Computed properties of CoNi4AlSi4 (Cmmm)

CoNi4AlSi4 was modelled from CoNi4Al5 (Cmmm; itself made from NiAl by substitution) by replacing 80% of the Al by Si in an ordered pattern.

Structure relaxed by PBEsol in the program VASP. Relaxed separately: the machine-learned potential MACE-MPA-0.

Computing times, on virtual CPUs of a shared Intel Xeon server
Method | k-points | One run
PBEsol (VASP) | 11×8×8 | 1.9 min on 4 CPUs
SCAN (VASP) | 11×8×8 | 5.9 min on 6 CPUs
MACE-MPA-0 | n/a | under 1 s on 1 CPU
One run is the wall time to compute the 10-atom cell from scratch, at fixed geometry with those k-points, plus any analysis of its bands, orbitals and charges, which differs between methods.

A machine-learned potential finds that this structure, once disturbed, distorts and gains at least 9 meV per atom. The properties listed below are for a state with no moment on Co or Ni. The density of states is a broadened average over interpolated bands, and can be 20% or more from the value at the Fermi level itself.

data_CoNi4AlSi4
_symmetry_space_group_name_H-M 'Cmmm'
_symmetry_Int_Tables_number 65
_cell_length_a 3.988
_cell_length_b 19.832
_cell_length_c 2.776
_cell_angle_alpha 90
_cell_angle_beta 90
_cell_angle_gamma 90
loop_
_atom_site_label
_atom_site_fract_x
_atom_site_fract_y
_atom_site_fract_z
Al1 0 0.5 0.5
Si1 0 0.096 0.5
Si2 0 0.2982 0.5
Co1 0 0 0
Ni1 0 0.3933 0
Ni2 0 0.1985 0

Property | Method and value
Formation energy (eV/atom) | PBEsol gives −0.493, MACE-MPA-0 gives −0.401
Volume per atom (Å³) | PBEsol gives 10.98, MACE-MPA-0 gives 11.16
Density of states within 0.4 eV of E_F (states/eV per atom) | PBEsol gives 0.37

It has no band gap in PBEsol, and the states at the Fermi level are mainly Co d and Ni d.

At 0 K, MACE-MPA-0 finds it unstable, with imaginary vibration at the zone centre (down to 65i cm⁻¹).